Magnetic moments of Li2Ni3VO8 (P2/c)

The starting structure is that of NaNi2O4 (Pc), with the Ni on one of its sites replaced by V, and Na replaced by Li.

VASP relaxed the atoms and the lattice in PBE+U, with PBE PAW potentials (Li_sv, O, V_pv, Ni_pv), a 520 eV cutoff, Gaussian smearing of 0.05 eV, U = 3.25 eV on V d, U = 6.2 eV on Ni d and 5×5×2 k-points along the computed cell's own vectors. r2SCAN was run once at that geometry, with no U, from the same starting spins. The spins are collinear and spin–orbit coupling is left out, so no moment has an orbital part. An atom's moment is the part within a sphere round it, so the atoms' moments needn't add up to the cell's. In a test, such moments on V to Ni lay typically 0.2 to 0.4 μB from measured ordered moments. In a test, a search of spin orders like the one below ended with antiparallel spins for three in four known antiferromagnets, and with parallel ones for seven in eight ferromagnets.

Computing times, on virtual CPUs of a shared server
Method | k-points | Work | Runs | Total CPU time
PBE+U (VASP) | 5×5×2 | 1 cell of 28 atoms, relaxed | 10 | 13 h
r2SCAN (VASP) | 5×5×2 | 1 cell of 28 atoms, fixed geometry | 1 | 2.3 h
A total includes any relaxation, mostly from another method's geometry, and further runs for band edges, spin states, other properties or references, whose cells and meshes can differ.

A machine-learned potential finds that the relaxed structure, once disturbed, distorts and gains about 14 meV per atom or more. The atoms moved far, or the cell changed much in shape, as it relaxed. So its bonds may not be those of the starting structure. The PBE+U formation energy is against the pure elements, each relaxed by the same method but with no U on V or Ni. It includes the fitted corrections of Wang et al. (2021) that the Materials Project uses: −0.687 eV for each O, −1.700 eV for each V and −2.541 eV for each Ni. In a test on known compounds, such values lay typically 0.05 eV per atom from measured enthalpies, and over 0.18 in one case of ten. It doesn't show whether the crystal is stable against other compounds.

The crystal is monoclinic, P2/c (No. 13), with a = 5.909 Å, b = 4.909 Å, c = 10.723 Å, β = 108.0°. These and the sites are of the conventional cell, and the computed one has 28 atoms.

Element | Site | Position | Spin moment in PBE+U (μB) | Spin moment in r2SCAN (μB)
Li | 2e | 0, 0.4423, 1/4 | 0.00 | 0.00
Li | 2f | 1/2, 0.1141, 3/4 | 0.00 | 0.00
O | 4g | 0.5382, 0.6787, 0.1004 | −0.09 | 0.08
O | 4g | 0.0346, 0.6862, 0.1028 | −0.05 | 0.01
O | 4g | 0.3109, 0.1529, 0.0992 | −0.11 | −0.04
O | 4g | 0.1637, 0.1887, 0.3988 | −0.05 | 0.04
V | 2a | 0, 0, 0 | 0.17 | 0.24
Ni | 4g | 0.2559, 0.4944, 0.0038 | 1.18 | 0.83
Ni | 2d | 1/2, 0, 0 | 1.15 | 0.88

Property | Method and value
Net spin moment of the 28-atom cell | PBE+U gives 6.00 μB, r2SCAN gives 6.00 μB
Formation energy | PBE+U gives −1.567 eV/atom
Volume | PBE+U gives 10.56 Å³ per atom

In PBE+U the state given has parallel spins, and a gap at the computed k-points. Its spins started with sizes of 3 μB on V and 1 μB on Ni. The crystal was first relaxed from a start with parallel spins, and two other patterns of signs were then tried at that geometry. The first state is the one given. The nearest other had antiparallel spins that cancel, and lay within 1 meV per atom of Ni of it, above or below. So small a difference leaves the true order open. The relaxation kept the symmetry of the atoms and their starting spins. Any distortions of under 0.02 Å were then averaged out. The crystal started in the space group Pc and ended in P2/c.